Crystal record: Ag2SiO3 (P21/c)

Ag2SiO3 was derived from Ag2SiS3 (P21/c) by replacing S by O.

How was it computed?
PBEsol: plane-wave DFT (our DFT code), gave the structure
HSE06: hybrid DFT (VASP), at the PBEsol geometry
HSEsol+SOC: hybrid DFT (our DFT code), at the PBEsol geometry

Computing times, on virtual CPUs of a shared AMD EPYC server
Method | k-points | One run
PBEsol (our DFT code) | 5×4×2 | 70 s on 1 CPU
r2SCAN (our DFT code) | 5×4×2 | 83 s on 1 CPU
mTASK (VASP) | 5×4×2 | not given
HSE06 (VASP) | 3×2×1 | not given
HSEsol+SOC (our DFT code) | 3×2×1 | 3.2 min on 4 CPUs
One run is the wall time to compute the 24-atom cell from scratch, at fixed geometry with those k-points, plus any analysis of its bands, orbitals and charges, which differs between methods.

An atom moved by 1.2 Å as the cell relaxed, so its bonds may not be those that it was built with. The cell's proportions changed by 28% as it relaxed. HSEsol is HSE06's screened hybrid on PBEsol in place of PBE.

Where are the atoms?
data_Ag2SiO3
_symmetry_space_group_name_H-M 'P21/c'
_symmetry_Int_Tables_number 14
_cell_length_a 6.533
_cell_length_b 5.436
_cell_length_c 11.174
_cell_angle_alpha 90
_cell_angle_beta 124.95
_cell_angle_gamma 90
loop_
_atom_site_label
_atom_site_fract_x
_atom_site_fract_y
_atom_site_fract_z
Si1 0.3607 0.1466 0.0023
O1 0.4284 0.2841 0.149
O2 0.4075 0.8363 0.023
O3 0.0911 0.2878 0.3541
Ag1 0.1997 0.6287 0.122
Ag2 0.1388 0.1339 0.1761

What is known of its stability?
At 0 K, PBEsol finds no imaginary vibration at the zone centre, though r2SCAN in our DFT code finds a vibration that is very soft or unstable.

What does the calculation predict?
Property | Method and value
Band gap (eV) | PBEsol gives 0.50, HSE06 gives 1.85, HSEsol+SOC gives 1.73
Formation energy (eV/atom) | PBEsol gives −1.318
Volume per atom (Å³) | PBEsol gives 13.55
Bulk modulus (GPa) | PBEsol gives 69

In PBEsol the gap is direct; the valence edge is mainly Ag d and O p; the conduction edge is mainly Ag s and Ag d. r2SCAN in our DFT code disagrees on the bulk modulus, giving 50 GPa. The machine-learned potential SevenNet-0 has no result, as it relaxes the crystal to another structure.